Relaxed structures: KNaSr2Br6

One point defect at a time was put into KNaSr2Br6: Br vacancy (site 1 of 2); Br vacancy (site 2 of 2). The perfect cell has 30 atoms. Its lattice was held, and the atoms relaxed.

KNaSr2Br6 (R3), relaxed in HSE06:
{"group": "R3", "cell": {"a": 7.849, "c": 20.85}, "sites": [["Br", "9b", 0.0053, 0.3131, 0.8867], ["Br", "9b", 0.028, 0.6328, 0.0566], ["K", "3a", 0, 0, 0.0005], ["Na", "3a", 0, 0, 0.4897], ["Sr", "3a", 0, 0, 0.2901], ["Sr", "3a", 0, 0, 0.7955]]}

KNaSr2Br6 (R3), relaxed in r2SCAN+rVV10:
{"group": "R3", "cell": {"a": 7.75, "c": 20.491}, "sites": [["Br", "9b", 0.0036, 0.3143, 0.1124], ["Br", "9b", 0.0578, 0.6955, 0.2766], ["K", "3a", 0, 0, 0.0008], ["Na", "3a", 0, 0, 0.5111], ["Sr", "3a", 0, 0, 0.2046], ["Sr", "3a", 0, 0, 0.7111]]}

A neutral Br vacancy (site 1 of 2) in KNaSr2Br6 (R3), 30-atom cell, spin-polarized, relaxed in HSE06:
29
Lattice="-3.9247 6.7978 0 3.9247 6.7978 0 0 0 -20.8498" pbc="T T T"
K -0.004 13.587 -20.838
Sr -0.027 9.045 -19.95
Br -1.241 11.428 -18.475
Br -1.53 6.842 -18.438
Br 2.626 8.861 -18.449
Na -0.059 4.497 -17.094
Sr 3.848 6.743 -16.557
Br 0.79 2.368 -14.97
Br -2.319 4.74 -15.035
Br 1.281 6.276 -15.015
K -0.08 9.018 -13.986
Sr -0.11 4.441 -12.886
Br -1.264 11.174 -11.565
Br -1.142 6.975 -11.539
Na -3.851 6.806 -10.231
Sr 0.095 9.135 -9.71
Br 1.753 7.092 -8.217
Br -2.494 8.686 -8.155
Br 0.998 11.559 -8.149
K 0.082 4.587 -7.008
Sr -3.867 6.849 -6.082
Br -1.163 2.445 -4.632
Br 2.474 4.632 -4.592
Br -1.203 6.654 -4.61
Na 0.026 9.092 -3.276
Sr 0.012 4.544 -2.706
Br 0.936 6.987 -1.176
Br -2.267 9.281 -1.207
Br 1.35 10.901 -1.167

A neutral Br vacancy (site 1 of 2) in KNaSr2Br6 (R3), 30-atom cell, spin-polarized, relaxed in PBEsol:
29
Lattice="-3.8797 6.7198 0 3.8797 6.7198 0 0 0 -20.4317" pbc="T T T"
K -0.005 13.425 -20.425
Sr -0.026 8.935 -19.536
Br 2.647 4.585 -18.111
Br -1.52 6.749 -18.069
Br 2.611 8.751 -18.085
Na -0.056 4.442 -16.757
Sr 3.805 6.661 -16.212
Br 0.773 2.344 -14.656
Br -2.279 4.691 -14.712
Br 1.269 6.193 -14.693
K -0.08 8.913 -13.73
Sr -0.099 4.39 -12.597
Br -1.221 11.044 -11.351
Br -1.124 6.915 -11.32
Na -3.823 6.761 -10.058
Sr 0.091 9.034 -9.5
Br 1.731 7.007 -8.043
Br -2.468 8.585 -7.985
Br 0.983 11.446 -7.994
K 0.074 4.533 -6.879
Sr -3.827 6.77 -5.945
Br -1.164 2.435 -4.558
Br 2.434 4.564 -4.509
Br -1.177 6.569 -4.526
Na 0.024 8.984 -3.222
Sr 0.011 4.486 -2.644
Br 0.927 6.909 -1.151
Br -2.236 9.162 -1.181
Br 1.331 10.769 -1.134

A neutral Br vacancy (site 1 of 2) in KNaSr2Br6 (R3), 30-atom cell, spin-polarized, relaxed in r2SCAN:
29
Lattice="-3.905 6.7636 0 3.905 6.7636 0 0 0 -20.7391" pbc="T T T"
K -0.005 13.516 -20.701
Sr -0.028 8.996 -19.843
Br 2.635 4.608 -18.387
Br 2.628 8.837 -18.358
Br -1.513 6.781 -18.342
Na -0.06 4.473 -16.989
Sr 3.821 6.704 -16.47
Br -2.314 4.705 -14.955
Br 0.794 2.354 -14.893
Br 1.265 6.243 -14.923
K -0.084 8.969 -13.911
Sr -0.124 4.397 -12.792
Br -1.161 6.95 -11.493
Br -1.242 11.145 -11.516
Na -3.827 6.781 -10.162
Sr 0.114 9.095 -9.677
Br 1.739 7.043 -8.174
Br -2.47 8.653 -8.114
Br 1.007 11.504 -8.104
K 0.086 4.562 -6.957
Sr -3.844 6.819 -6.044
Br -1.19 2.445 -4.625
Br 2.473 4.583 -4.575
Br -1.173 6.641 -4.597
Na 0.026 9.047 -3.25
Sr 0.013 4.52 -2.695
Br 0.953 6.954 -1.176
Br -2.265 9.211 -1.208
Br 1.333 10.862 -1.162

A neutral Br vacancy (site 1 of 2) in KNaSr2Br6 (R3), 30-atom cell, spin-polarized, relaxed in r2SCAN+rVV10:
29
Lattice="-3.8751 6.7119 0 3.8751 6.7119 0 0 0 -20.4909" pbc="T T T"
K -0.005 13.412 -20.443
Sr -0.033 8.925 -19.594
Br 2.574 4.576 -18.18
Br -1.496 6.704 -18.118
Br 2.62 8.786 -18.139
Na -0.065 4.433 -16.77
Sr 3.78 6.642 -16.268
Br -2.303 4.658 -14.762
Br 0.783 2.325 -14.702
Br 1.247 6.181 -14.725
K -0.088 8.888 -13.759
Sr -0.135 4.339 -12.598
Br -1.172 6.904 -11.366
Br -1.206 11.081 -11.396
Na -3.812 6.756 -10.057
Sr 0.13 9.031 -9.571
Br 1.724 6.98 -8.073
Br -2.442 8.602 -8.018
Br 1.016 11.431 -8.016
K 0.091 4.528 -6.878
Sr -3.806 6.771 -5.96
Br -1.207 2.439 -4.586
Br -1.132 6.612 -4.557
Br 2.469 4.526 -4.528
Na 0.032 8.981 -3.212
Sr 0.015 4.486 -2.664
Br 0.964 6.906 -1.164
Br -2.253 9.117 -1.203
Br 1.316 10.792 -1.144

A neutral Br vacancy (site 2 of 2) in KNaSr2Br6 (R3), 30-atom cell, spin-polarized, relaxed in HSE06:
29
Lattice="-3.9247 6.7978 0 3.9247 6.7978 0 0 0 -20.8498" pbc="T T T"
Sr 0.006 9.044 -19.977
Br -1.474 6.828 -18.489
Br 2.687 8.896 -18.498
Br -1.145 11.451 -18.455
Na 0.023 4.547 -17.136
Sr -3.897 6.835 -16.579
Br 1.361 6.444 -15.058
Br 0.94 2.495 -15.026
Br -2.236 4.829 -15.027
K 0.032 9.13 -13.832
Sr 0.041 4.626 -12.956
Br -1.212 11.225 -11.46
Br -1.091 7.03 -11.447
Br 2.469 9.261 -11.41
Na 0.032 0.101 -10.256
Sr 0.045 9.216 -9.48
Br 1.655 6.966 -8.181
Br -2.58 8.562 -8.095
K -0.201 4.483 -7.125
Sr -0.049 13.475 -6.094
Br 2.373 4.438 -4.698
Br -1.226 2.315 -4.641
Br -1.29 6.536 -4.646
Na -0.03 8.99 -3.308
Sr -0.019 4.461 -2.752
Br 0.906 6.926 -1.209
Br -2.276 9.26 -1.196
Br 1.308 10.871 -1.234
K -0.012 13.558 -0.02

A neutral Br vacancy (site 2 of 2) in KNaSr2Br6 (R3), 30-atom cell, spin-polarized, relaxed in PBEsol:
29
Lattice="-3.8797 6.7198 0 3.8797 6.7198 0 0 0 -20.4317" pbc="T T T"
Sr 0.008 8.942 -19.56
Br -1.468 6.734 -18.134
Br 2.676 8.793 -18.14
Br -1.133 11.334 -18.091
Na 0.024 4.493 -16.8
Sr -3.849 6.757 -16.237
Br 1.339 6.364 -14.756
Br 0.932 2.468 -14.714
Br -2.202 4.77 -14.718
K 0.037 9.022 -13.558
Sr 0.044 4.57 -12.677
Br -1.064 6.962 -11.208
Br 2.43 9.148 -11.176
Br -1.181 11.082 -11.236
Na 0.042 0.09 -10.056
Sr 0.046 9.11 -9.266
Br 1.641 6.876 -8.017
Br -2.555 8.465 -7.916
K -0.207 4.435 -7
Sr -0.056 13.324 -5.948
Br -1.221 2.312 -4.565
Br 2.32 4.368 -4.637
Br -1.264 6.466 -4.563
Na -0.036 8.893 -3.252
Sr -0.021 4.415 -2.691
Br 0.895 6.856 -1.183
Br -2.247 9.158 -1.166
Br 1.282 10.748 -1.212
K -0.012 13.406 -0.028

A neutral Br vacancy (site 2 of 2) in KNaSr2Br6 (R3), 30-atom cell, spin-polarized, relaxed in r2SCAN:
29
Lattice="-3.905 6.7636 0 3.905 6.7636 0 0 0 -20.7391" pbc="T T T"
Sr 0.007 8.999 -19.868
Br -1.21 2.113 -18.41
Br -1.458 6.764 -18.404
Br -1.164 11.398 -18.363
Na 0.024 4.523 -17.032
Sr -3.874 6.803 -16.492
Br 1.344 6.428 -14.984
Br 0.956 2.483 -14.942
Br -2.23 4.791 -14.945
K 0.036 9.083 -13.732
Sr 0.045 4.609 -12.879
Br -1.091 7.006 -11.374
Br 2.465 9.195 -11.355
Br -1.18 11.189 -11.409
Na 0.036 0.112 -10.206
Sr 0.057 9.195 -9.402
Br 1.638 6.903 -8.151
Br -2.581 8.533 -8.054
K -0.218 4.458 -7.078
Sr -0.048 13.388 -6.068
Br 2.357 4.378 -4.694
Br -1.241 2.295 -4.627
Br -1.266 6.527 -4.63
Na -0.032 8.943 -3.28
Sr -0.022 4.436 -2.744
Br 0.917 6.89 -1.206
Br -2.274 9.199 -1.19
Br 1.284 10.833 -1.238
K -0.013 13.491 0.001

A neutral Br vacancy (site 2 of 2) in KNaSr2Br6 (R3), 30-atom cell, spin-polarized, relaxed in r2SCAN+rVV10:
29
Lattice="-3.8751 6.7119 0 3.8751 6.7119 0 0 0 -20.4909" pbc="T T T"
K -0.014 13.382 -20.486
Sr 0.011 8.927 -19.617
Br -1.173 2.122 -18.203
Br -1.436 6.678 -18.197
Br -1.176 11.314 -18.143
Na 0.029 4.49 -16.819
Sr -3.838 6.758 -16.293
Br 0.966 2.471 -14.752
Br -2.211 4.749 -14.762
Br 1.324 6.402 -14.81
K 0.044 9.025 -13.558
Sr 0.052 4.589 -12.706
Br -1.143 11.13 -11.276
Br -1.096 6.982 -11.239
Br 2.455 9.12 -11.212
Na 0.046 0.12 -10.084
Sr 0.064 9.148 -9.259
Br 1.614 6.822 -8.067
Br -2.57 8.477 -7.947
K -0.243 4.417 -7.003
Sr -0.054 13.264 -5.991
Br 2.329 4.295 -4.667
Br -1.26 2.268 -4.583
Br -1.243 6.489 -4.585
Na -0.038 8.866 -3.241
Sr -0.025 4.392 -2.713
Br 0.924 6.832 -1.194
Br -2.262 9.11 -1.174
Br 1.255 10.758 -1.236
